Relaxed structures: RuPtAl4

One point defect at a time was put into RuPtAl4: Ru-on-Al antisite (10-fold site); Ru-on-Al antisite (4-fold site). The perfect cell has 24 atoms. Its lattice was held, and the atoms relaxed.

RuPtAl4 (R-3m), relaxed in PBEsol (VASP):
{"group": "R-3m", "cell": {"a": 4.134, "c": 20.431}, "sites": [["Al", "6c", 0, 0, 0.1222], ["Al", "6c", 0, 0, 0.3727], ["Pt", "3b", 0, 0, 0.5], ["Ru", "3a", 0, 0, 0]]}

A neutral Ru-on-Al antisite (10-fold site) in RuPtAl4 (R-3m), 24-atom cell, relaxed in r2SCAN (VASP):
{"group": "R3m", "cell": {"a": 8.275, "c": 20.464}, "sites": [["Al", "3a", 0, 0, 0.1215], ["Al", "3a", 0, 0, 0.3815], ["Al", "3a", 0, 0, 0.8767], ["Al", "9b", 0.0003, 0.5002, 0.3723], ["Al", "9b", 0.0033, 0.5017, 0.6257], ["Al", "9b", 0.0048, 0.5024, 0.1219], ["Al", "9b", 0.1675, 0.3349, 0.2102], ["Pt", "3a", 0, 0, 0.5037], ["Pt", "9b", 0.1669, 0.3339, 0.8321], ["Ru", "3a", 0, 0, 0.6334], ["Ru", "3a", 0, 0, 0.9996], ["Ru", "9b", 0.0012, 0.5006, 0.9989]]}

A neutral Ru-on-Al antisite (10-fold site) in RuPtAl4 (R-3m), 24-atom cell, relaxed in PBEsol (VASP):
{"group": "R3m", "cell": {"a": 8.268, "c": 20.431}, "sites": [["Al", "3a", 0, 0, 0.3774], ["Al", "3a", 0, 0, 0.6221], ["Al", "3a", 0, 0, 0.8768], ["Al", "9b", 0.0034, 0.5017, 0.6216], ["Al", "9b", 0.167, 0.334, 0.2061], ["Al", "9b", 0.1674, 0.3348, 0.4605], ["Al", "9b", 0.1688, 0.3376, 0.7105], ["Pt", "3a", 0, 0, 0.0006], ["Pt", "9b", 0.1669, 0.3338, 0.3331], ["Ru", "3a", 0, 0, 0.1306], ["Ru", "3a", 0, 0, 0.4997], ["Ru", "9b", 0.1695, 0.3389, 0.8324]]}

A neutral Ru-on-Al antisite (4-fold site) in RuPtAl4 (R-3m), 24-atom cell, relaxed in r2SCAN (VASP):
{"group": "R3m", "cell": {"a": 8.275, "c": 20.464}, "sites": [["Al", "3a", 0, 0, 0.1216], ["Al", "3a", 0, 0, 0.6225], ["Al", "3a", 0, 0, 0.8689], ["Al", "9b", 0.0019, 0.5009, 0.3768], ["Al", "9b", 0.1697, 0.3394, 0.9572], ["Al", "9b", 0.1699, 0.3399, 0.4609], ["Al", "9b", 0.1719, 0.3438, 0.2093], ["Pt", "3a", 0, 0, 0.9954], ["Pt", "9b", 0.1684, 0.3367, 0.3347], ["Ru", "3a", 0, 0, 0.3785], ["Ru", "3a", 0, 0, 0.4943], ["Ru", "9b", 0.171, 0.342, 0.834]]}

A neutral Ru-on-Al antisite (4-fold site) in RuPtAl4 (R-3m), 24-atom cell, relaxed in PBEsol (VASP):
{"group": "R3m", "cell": {"a": 8.268, "c": 20.431}, "sites": [["Al", "3a", 0, 0, 0.1254], ["Al", "3a", 0, 0, 0.6218], ["Al", "3a", 0, 0, 0.8715], ["Al", "9b", 0.0013, 0.5006, 0.3771], ["Al", "9b", 0.1685, 0.337, 0.4598], ["Al", "9b", 0.1701, 0.3402, 0.9574], ["Al", "9b", 0.1703, 0.3407, 0.2081], ["Pt", "3a", 0, 0, 0.9973], ["Pt", "9b", 0.1685, 0.337, 0.334], ["Ru", "3a", 0, 0, 0.378], ["Ru", "3a", 0, 0, 0.4944], ["Ru", "9b", 0.1682, 0.3364, 0.8341]]}
